CdPb3Se4 (Pm-3m)

CdPb3Se4 was derived from PbSe (Fm-3m) by replacing 25% of the Pb by Cd in an ordered pattern.

VASP relaxed the cell in PBE, with PBE PAW potentials (Se, Cd, Pb_d), a 450 eV cutoff, Gaussian smearing of 0.1 eV. A copy was also relaxed with the machine-learned potential PET-OMAD-S.

Computing times, on virtual CPUs of a shared server
Method | k-points | One run
PBE (VASP) | 7×7×7 | 78 s on 1 CPU
SCAN (VASP) | 7×7×7 | 3.4 min on 1 CPU
PET-OMAD-S | n/a | under 1 s on 1 CPU
One run is the wall time to compute the 8-atom cell from scratch, at fixed geometry with those k-points, plus any analysis of its bands, orbitals and charges, which differs between methods.

A machine-learned potential finds that this structure, once disturbed, distorts and gains at least 18 meV per atom. The density of states is a broadened average over interpolated bands, and can be 20% or more from the value at the Fermi level itself. The orbitals' densities at the program's own Fermi level add up to more than the PBE density of states. Two such values in three are over 10% too low, and some by half.

Property | Method and value
Formation energy (eV/atom) | PBE gives −0.513, PET-OMAD-S gives −0.480
Volume per atom (Å³) | PBE gives 28.57, PET-OMAD-S gives 27.01
Bulk modulus (GPa) | PBE gives 48, PET-OMAD-S gives 51
Density of states within 0.4 eV of E_F (states/eV per atom) | PBE gives 0.12
Shear modulus (GPa) | PBE gives 25, PET-OMAD-S gives 24
Debye temperature from elasticity (K) | PBE gives 198, PET-OMAD-S gives 190

It has no band gap in PBE, and the states at the Fermi level are mainly Se p and Pb s.

At 0 K, PET-OMAD-S finds it unstable, with imaginary vibration in a supercell of 64 atoms (down to 57i cm⁻¹).

The crystal is cubic (Pm-3m). Its primitive cell in POSCAR format:
CdPb3Se4
1.0
0 0 -6.1145
0 -6.1145 0
-6.1145 0 0
Se Cd Pb
4 1 3
Direct
0.5 0.5 0.5
0.5 0 0
0 0.5 0
0 0 0.5
0 0 0
0 0.5 0.5
0.5 0 0.5
0.5 0.5 0